Ag2MnN2 (P-3m1)

Ag2MnN2 was derived from Li2MnN2 (P-3m1) by replacing Li by Ag.

How was it computed?
Structure relaxed by PBEsol in a DFT program. Relaxed separately: the machine-learned potential SevenNet-l3i5 and r2SCAN.

Computing times, on virtual CPUs of a shared Intel Xeon (Granite Rapids) server
Method | k-points | One run
PBEsol | 13×13×6 | 2.8 min on 1 CPU
r2SCAN | 13×13×6 | 2.4 min on 1 CPU
HSE06 | 7×7×4 | 2.7 min on 2 CPUs
SevenNet-l3i5 | n/a | under 1 s on 1 CPU
One run is the wall time to compute the 5-atom cell from scratch, at fixed geometry with those k-points, plus any analysis of its bands, orbitals and charges, which differs between methods.

The cell's proportions changed by 57% as it relaxed. A machine-learned potential finds that this structure, once disturbed, distorts and gains at least 73 meV per atom. The density of states is a broadened average over interpolated bands, and can be 20% or more from the value at the Fermi level itself. The formation energy's elemental references include antiferromagnetic fcc Mn. Bulk Ag2MnN2 was computed with parallel spins. At its relaxed geometry under PBEsol, the lower of two antiparallel starts ends within 15 meV per magnetic atom, so the true order is left open.

Where are the atoms?
{"space_group": "P-3m1 (No. 164)", "abc_angstrom": [2.876, 2.876, 8.047], "angles": [90, 90, 120], "sites": [["Ag", "2d", 0.6667, 0.3333, 0.3569], ["N", "2d", 0.3333, 0.6667, 0.1272], ["Mn", "1a", 0, 0, 0]]}

What does the calculation predict?
Formation energy (eV/atom): PBEsol gives 0.279, SevenNet-l3i5 gives 0.301, r2SCAN gives 0.196
Spin moment per atom (μB): PBEsol gives 0.48, r2SCAN gives 0.52
Volume per atom (Å³): PBEsol gives 11.53, SevenNet-l3i5 gives 12.12, r2SCAN gives 11.88
Density of states at E_F (states/eV per atom): PBEsol gives 0.39, r2SCAN gives 0.23
Highest phonon at Γ (cm⁻¹): PBEsol gives 560, SevenNet-l3i5 gives 536

It has no band gap in PBEsol, and the states at the Fermi level are mainly N p and Mn d.

What is known of its stability?
At 0 K, PBEsol finds it unstable, with imaginary vibration at the zone centre (down to 101i cm⁻¹). In PBEsol it is unstable against its elements.